Trigonal Ti2HfCN2 from first principles

The starting structure is that of TiN (Fm-3m), with 1/3 of the N replaced by C and 1/3 of the Ti replaced by Hf in one ordered arrangement.

PBEsol: plane-wave DFT (VASP), gave the structure
PET-OMAD-S: machine-learned potential, relaxed for itself

Computing times, on virtual CPUs of a shared server
Method | k-points | One run
PBEsol (VASP) | 13×13×5 | 2 min on 1 CPU
r2SCAN (VASP) | 13×13×5 | 6.4 min on 1 CPU
PET-OMAD-S | n/a | under 1 s on 1 CPU
One run is the wall time to compute the 6-atom cell from scratch, at fixed geometry with those k-points, plus any analysis of its bands, orbitals and charges, which differs between methods.

The density of states is a broadened average over interpolated bands, and can be 20% or more from the value at the Fermi level itself. The formation energy's elemental references include diamond-cubic C.

Formation energy (eV/atom): PBEsol gives −1.616, PET-OMAD-S gives −1.631
Volume per atom (Å³): PBEsol gives 10.26, PET-OMAD-S gives 10.25
Bulk modulus (GPa): PET-OMAD-S gives 249
Density of states at E_F (states/eV per atom): PBEsol gives 0.35

It has no band gap in PBEsol, and the states at the Fermi level are mainly Ti d.

At 0 K, PET-OMAD-S finds no imaginary vibration in a supercell of 24 atoms.

The crystal is trigonal (P3m1). Its primitive cell in extended XYZ format, in Å:
6
Lattice="0 -2.669 1.5409 0 2.669 1.5409 -7.4848 0 0" pbc="T T T"
C -3.83 0 0
N -1.147 0.89 1.541
N -6.266 -0.89 1.541
Ti -7.41 0 0
Ti -5.04 0.89 1.541
Hf -2.504 -0.89 1.541